Relaxed structures: IrMoO5

In IrMoO5, one Ir atom in 4 was replaced by Al or Ta. All runs used one cell of 28 atoms, in which the atoms and the lattice relaxed.

IrMoO5 (Amm2), relaxed in PBEsol:
{"group": "Amm2", "cell": {"a": 3.744, "b": 3.897, "c": 12.326}, "sites": [["Ir", "2a", 0, 0, 0.1517], ["Mo", "2a", 0, 0, 0.852], ["O", "2a", 0, 0, 0.3169], ["O", "2a", 0, 0, 0.6847], ["O", "2a", 0, 0, 0.9961], ["O", "2b", 0.5, 0, 0.1521], ["O", "2b", 0.5, 0, 0.8465]]}

Al substituting for Ir in IrMoO5 (Amm2), 1 in 4, relaxed in PBEsol:
28
Lattice="-1.9698 -3.7338 -6.126 -1.9698 3.7338 -6.126 7.6883 0 -0.0655" pbc="T T T"
O 2.787 0 -11.488
O -1.043 0 -11.437
Ir 0.857 0 -11.066
Ir -2.96 0 -11.036
O 0.894 0 -9.168
O 4.721 0 -9.186
O 0.91 -1.879 -7.354
O 4.741 -1.878 -7.354
Mo 0.942 0 -7.377
Mo 4.709 0 -7.398
O 0.91 1.879 -7.354
O 4.741 1.878 -7.354
O -1.012 0 -6.952
O 2.828 0 -6.996
O 4.714 0 -5.365
O 0.979 0 -5.331
O 2.851 -1.872 -4.967
Ir -0.993 0 -4.953
Al 2.847 0 -4.965
O 2.851 1.872 -4.967
O -1.001 -1.866 -4.929
O -1.001 1.866 -4.929
O 2.858 0 -3.102
O 6.706 0 -3.097
Mo 2.873 0 -1.356
Mo 6.711 0 -1.326
O 4.777 0 -0.87
O 0.973 0 -0.832

Al substituting for Ir in IrMoO5 (Amm2), 1 in 4, relaxed in r2SCAN:
28
Lattice="-1.9691 -3.7366 -6.1434 -1.9691 3.7366 -6.1434 7.697 0 -0.0694" pbc="T T T"
O -1.036 0 -11.466
O 2.794 0 -11.522
Ir -2.957 0 -11.07
Ir 0.862 0 -11.105
O 0.902 0 -9.189
O 4.733 0 -9.207
O 0.909 -1.882 -7.372
O 4.747 -1.881 -7.372
Mo 0.952 0 -7.408
Mo 4.719 0 -7.426
O 0.909 1.882 -7.372
O 4.747 1.881 -7.372
O -1.009 0 -6.974
O 2.832 0 -7.026
O 0.992 0 -5.352
O 4.713 0 -5.386
O 2.858 -1.871 -4.981
Ir -0.99 0 -4.973
Al 2.854 0 -4.981
O 2.858 1.871 -4.981
O -0.998 -1.867 -4.939
O -0.998 1.867 -4.939
O 2.862 0 -3.112
O 6.717 0 -3.101
Mo 2.876 0 -1.373
Mo 6.719 0 -1.34
O 4.78 0 -0.883
O 0.973 0 -0.837

Al substituting for Ir in IrMoO5 (Amm2), 1 in 4, relaxed in HSE06:
28
Lattice="-1.9638 -3.71 -6.1306 -1.9638 3.71 -6.1306 7.6676 0 -0.0665" pbc="T T T"
O 2.778 0 -11.505
O -1.034 0 -11.438
Ir -2.954 0 -11.056
Ir 0.858 0 -11.089
O 0.883 0 -9.153
O 4.714 0 -9.177
O 4.733 -1.869 -7.363
Mo 0.944 0 -7.403
Mo 4.687 0 -7.418
O 4.733 1.869 -7.363
O 0.906 -1.87 -7.328
O 0.906 1.87 -7.328
O 2.818 0 -7.075
O -1.009 0 -6.966
O 0.985 0 -5.353
O 4.691 0 -5.395
O 2.846 -1.848 -4.957
Ir -0.988 0 -4.981
Al 2.836 0 -4.952
O 2.846 1.848 -4.957
O -0.994 -1.853 -4.927
O -0.994 1.853 -4.927
O 2.851 0 -3.059
O 6.689 0 -3.082
Mo 2.872 0 -1.346
Mo 6.691 0 -1.342
O 4.774 0 -0.886
O 0.962 0 -0.828

Ta substituting for Ir in IrMoO5 (Amm2), 1 in 4, relaxed in PBEsol:
28
Lattice="-1.9825 -3.7677 -6.1972 -1.9824 3.7673 -6.197 7.7517 0.0001 -0.0705" pbc="T T T"
O 2.815 0.005 -11.657
O -1.029 0.004 -11.524
Ir -3.008 0.004 -11.188
Ir 0.918 0.005 -11.159
O 0.921 0.003 -9.264
O 4.745 0.006 -9.339
Mo 4.737 0.015 -7.561
O 4.748 -1.883 -7.5
Mo 0.923 -0.001 -7.494
O 4.747 1.897 -7.498
O 0.882 -1.883 -7.374
O 0.883 1.89 -7.375
O 2.839 0.005 -7.134
O -1.048 0.006 -7.05
O 4.776 0.004 -5.503
O 0.948 0.005 -5.397
O -1.008 -1.88 -5.005
Ir -1.022 0.004 -5.042
O -1.009 1.889 -5.004
O 2.889 -1.866 -4.941
Ta 2.864 0.005 -4.905
O 2.89 1.877 -4.943
O 6.707 0.005 -3.155
O 2.927 0.005 -2.983
Mo 6.713 0.015 -1.375
Mo 2.858 -0.001 -1.165
O 0.916 0.005 -0.832
O 4.818 0.006 -0.806

Ta substituting for Ir in IrMoO5 (Amm2), 1 in 4, relaxed in HSE06 (doubtful: the cells may differ in a second way, such as a distortion that only some of them made, so their differences needn't come from the stated change):
28
Lattice="-1.9826 -3.7772 -6.1321 -1.9812 3.7727 -6.1298 7.7779 0.0013 -0.0788" pbc="T T T"
O 2.872 0.009 -11.557
O -0.98 -0.011 -11.423
Ir -2.988 -0.008 -11.122
Ir 0.968 0.012 -11.044
O 4.787 0.009 -9.248
O 0.968 -0.022 -9.126
Mo 4.77 0.146 -7.5
O 4.733 -1.872 -7.438
Mo 0.948 -0.137 -7.398
O 4.743 1.91 -7.428
O 0.865 -1.899 -7.251
O 0.843 1.872 -7.275
O 2.866 0.007 -7.07
O -1.052 0.002 -7.021
O 4.814 -0.007 -5.481
O 0.984 0.015 -5.326
O -0.985 -1.894 -4.982
Ir -1.008 -0.006 -5.015
O -0.997 1.885 -4.976
O 2.925 -1.836 -4.853
O 2.947 1.862 -4.884
Ta 2.905 0.015 -4.839
O 6.679 0.003 -3.105
O 3.036 0.028 -2.875
Mo 6.635 0.145 -1.363
Mo 2.771 -0.135 -1.118
O 0.88 0.011 -0.902
O 4.816 0.004 -0.827
